Relaxed structures: GaAl3As4

Biaxial strain was applied to GaAl3As4 in the (100) plane. Positive strain is tensile. Indices refer to the conventional cell of the ordered crystal (Amm2). On the cubic axes of the simpler crystal in which Al and Ga aren't told apart, (100) is of the type {110}. The atoms and the rest of the lattice relaxed, so that the only stress is the imposed one.

GaAl3As4 (Amm2), -2.4% biaxial strain in the (100) plane, relaxed in PBEsol (VASP):
{"group": "Amm2", "cell": {"a": 4.084, "b": 7.838, "c": 11.069}, "sites": [["Al", "2b", 0.5, 0, 0.5019], ["Al", "4d", 0, 0.2495, 0.7518], ["As", "2a", 0, 0, 0.1236], ["As", "2a", 0, 0, 0.6231], ["As", "4e", 0.5, 0.2498, 0.3732], ["Ga", "2b", 0.5, 0, 0.0015]]}

GaAl3As4 (Amm2), -1.2% biaxial strain in the (100) plane, relaxed in PBEsol (VASP):
{"group": "Amm2", "cell": {"a": 4.049, "b": 7.934, "c": 11.205}, "sites": [["Al", "2b", 0.5, 0, 0.501], ["Al", "4d", 0, 0.2495, 0.7508], ["As", "2a", 0, 0, 0.1244], ["As", "2a", 0, 0, 0.624], ["As", "4e", 0.5, 0.2499, 0.3741], ["Ga", "2b", 0.5, 0, 0.0007]]}

GaAl3As4 (Amm2), +1.2% biaxial strain in the (100) plane, relaxed in PBEsol (VASP):
{"group": "Amm2", "cell": {"a": 3.99, "b": 8.127, "c": 11.477}, "sites": [["Al", "2b", 0.5, 0, 0.4995], ["Al", "4d", 0, 0.2494, 0.7494], ["As", "2a", 0, 0, 0.1258], ["As", "2a", 0, 0, 0.6255], ["As", "4e", 0.5, 0.25, 0.3756], ["Ga", "2b", 0.5, 0, 0.9994]]}

GaAl3As4 (Amm2), +2.4% biaxial strain in the (100) plane, relaxed in PBEsol (VASP):
{"group": "Amm2", "cell": {"a": 3.966, "b": 8.223, "c": 11.613}, "sites": [["Al", "2b", 0.5, 0, 0.4989], ["Al", "4d", 0, 0.2494, 0.7488], ["As", "2a", 0, 0, 0.1263], ["As", "2a", 0, 0, 0.6261], ["As", "4e", 0.5, 0.25, 0.3761], ["Ga", "2b", 0.5, 0, 0.9989]]}

GaAl3As4 (Amm2), +2.4% biaxial strain in the (100) plane, other dimensions held, relaxed in PBEsol (VASP):
{"group": "Amm2", "cell": {"a": 4.018, "b": 8.223, "c": 11.613}, "sites": [["Al", "2b", 0.5, 0, 0.4993], ["Al", "4d", 0, 0.2494, 0.7493], ["As", "2a", 0, 0, 0.1259], ["As", "2a", 0, 0, 0.6256], ["As", "4e", 0.5, 0.2499, 0.3756], ["Ga", "2b", 0.5, 0, 0.9993]]}
